Crystal record: Y3Cr6Co7C2 (P6/mmm)

The starting structure is that of Y3Co13B2 (P6/mmm), with the Co on one of its sites replaced by Cr, and B replaced by C.

Method
VASP relaxed the atoms and the lattice in PBE, with PBE PAW potentials (C, Cr_pv, Co, Y_sv), a 520 eV cutoff, Gaussian smearing of 0.1 eV and 6×6×3 k-points along the computed cell's own vectors. The spins are collinear and spin–orbit coupling is left out, so no moment has an orbital part. An atom's moment is the part within a sphere round it, so the atoms' moments needn't add up to the cell's. In a test, such moments on V to Ni lay typically 0.2 to 0.4 μB from measured ordered moments. In a test, a search of spin orders like the one below ended with antiparallel spins for three in four known antiferromagnets, and with parallel ones for seven in eight ferromagnets.

Computing times, on virtual CPUs of a shared server
Method | k-points | Work | Runs | Total CPU time
PBE (VASP) | 6×6×3 | 1 cell of 18 atoms, relaxed | 5 | 4.7 h
A total includes any relaxation, mostly from another method's geometry, and further runs for band edges, spin states, other properties or references, whose cells and meshes can differ.

The PBE formation energy is against the pure elements, each relaxed by the same method, and has no fitted corrections. In a test on known compounds, such values lay typically 0.05 eV per atom from measured enthalpies, and over 0.18 in one case of ten.

Structure
The crystal is hexagonal (P6/mmm). Its 18-atom cell in POSCAR format:
Y3Cr6Co7C2
1.0
5.0242 0 0
-2.5121 4.3511 0
0 0 10.7826
C Cr Co Y
2 6 7 3
Direct
0.3333 0.6667 0
0.6667 0.3333 0
0 0.5 0.1374
0.5 0 0.1374
0.5 0.5 0.1374
0 0.5 0.8626
0.5 0 0.8626
0.5 0.5 0.8626
0.3333 0.6667 0.3163
0.6667 0.3333 0.3163
0.6667 0.3333 0.6837
0.3333 0.6667 0.6837
0 0.5 0.5
0.5 0 0.5
0.5 0.5 0.5
0 0 0.3316
0 0 0.6684
0 0 0

Spin moments in μB, in the same order of atoms:
PBE: 0.01 0.01 −0.28 −0.28 −0.28 −0.28 −0.28 −0.28 0.77 0.77 0.77 0.77 1.32 1.32 1.32 −0.16 −0.16 −0.02

Results
Net spin moment of the 18-atom cell: PBE gives 4.76 μB
Formation energy: PBE gives 0.036 eV/atom
Volume: PBE gives 13.10 Å³ per atom

In PBE the state given has antiparallel spins that don't cancel, and no gap or one of under 0.1 eV. Its spins started with sizes of 3 μB on Cr and 2.5 μB on Co. The crystal was first relaxed from a start with parallel spins, and two other patterns of signs were then tried at that geometry. The first state is the one given. The nearest other had no atom with a moment of 0.1 μB or more, with a net moment of 0.06 μB for this cell, and lay 35 meV per atom of Co above it. An order that wasn't tried may lie lower. The relaxation kept the symmetry of the atoms and their starting spins. Any distortions of under 0.02 Å were then averaged out.

As the formation energy is positive, the crystal is unstable against its elements in this method.